Crystal record: RuMoCN (P63mc)

This crystal was derived from WMoCN (P63mc; itself made from MoN by substitution) by replacing W by Ru.

We optimised the atoms and lattice with plane-wave PBEsol, keeping the symmetry. For comparison we relaxed it with the machine-learned potential PET-OMAD-S.

Computing times, on virtual CPUs of a shared Intel Xeon (Granite Rapids) server
Method | k-points | One run
PBEsol | 14×14×3 | 35 s on 1 CPU
PET-OMAD-S | n/a | under 1 s on 1 CPU
One run is the wall time to compute the 8-atom cell from scratch, at fixed geometry with those k-points, plus any analysis of its bands, orbitals and charges, which differs between methods.

A machine-learned potential finds that this structure, once disturbed, distorts and gains at least 166 meV per atom. The density of states is a broadened average over interpolated bands, and can be 20% or more from the value at the Fermi level itself. The formation energy's elemental references include diamond-cubic C.

The crystal is hexagonal (P63mc). Its primitive cell in JSON:
{"lattice_angstrom": [[2.8656, 0.0, 0.0], [-1.4328, 2.4817, 0.0], [0.0, 0.0, 11.3015]], "species": ["C", "C", "N", "N", "Mo", "Mo", "Ru", "Ru"], "fractional": [[0.6667, 0.3333, 0.6307], [0.3333, 0.6667, 0.1307], [0.3333, 0.6667, 0.387], [0.6667, 0.3333, 0.887], [0.0, 0.0, 0.4956], [0.0, 0.0, 0.9956], [0.0, 0.0, 0.2367], [0.0, 0.0, 0.7367]]}

Property | PBEsol | PET-OMAD-S
Formation energy (eV/atom) | 0.133 | 0.126
Volume per atom (Å³) | 10.05 | 10.13
Density of states at E_F (states/eV per atom) | 0.75 | n/a
Highest phonon at Γ (cm⁻¹) | 618 | 610

It has no band gap in PBEsol, and the states at the Fermi level are mainly Ru d and Mo d.

At 0 K, PBEsol finds it unstable, with imaginary vibration at the zone centre (down to 96i cm⁻¹). In PBEsol it is unstable against its elements.